Relaxed structures: NbPt2

Films of NbPt2 with (001) faces were cut to different thicknesses. Each has the bulk's composition, and bare surfaces. The in-plane lattice was held at the bulk's, and all atoms relaxed.

The (001) surface of NbPt2 (Immm), 4.2 Å film, relaxed in PBEsol (VASP):
3
Lattice="3.9514 0 0 0 2.7873 0 0 0 15.7805" pbc="T T F"
Pt 0 0 6.448
Nb 1.976 1.394 7.89
Pt 0 0 9.332

The (001) surface of NbPt2 (Immm), 12.7 Å film, relaxed in PBEsol (VASP):
9
Lattice="3.9514 0 0 0 2.7873 0 0 0 24.2323" pbc="T T F"
Pt 0 0 6.554
Nb 1.976 1.394 7.909
Pt 0 0 9.317
Pt 1.976 1.394 10.729
Nb 0 0 12.116
Pt 1.976 1.394 13.503
Pt 0 0 14.915
Nb 1.976 1.394 16.324
Pt 0 0 17.679

The (001) surface of NbPt2 (Immm), 16.9 Å film, relaxed in PBEsol (VASP):
12
Lattice="3.9514 0 0 0 2.7873 0 0 0 28.4582" pbc="T T F"
Pt 0 0 6.557
Nb 1.976 1.394 7.91
Pt 0 0 9.317
Pt 1.976 1.394 10.726
Nb 0 0 12.111
Pt 1.976 1.394 13.502
Pt 0 0 14.956
Nb 1.976 1.394 16.347
Pt 0 0 17.732
Pt 1.976 1.394 19.141
Nb 0 0 20.549
Pt 1.976 1.394 21.901
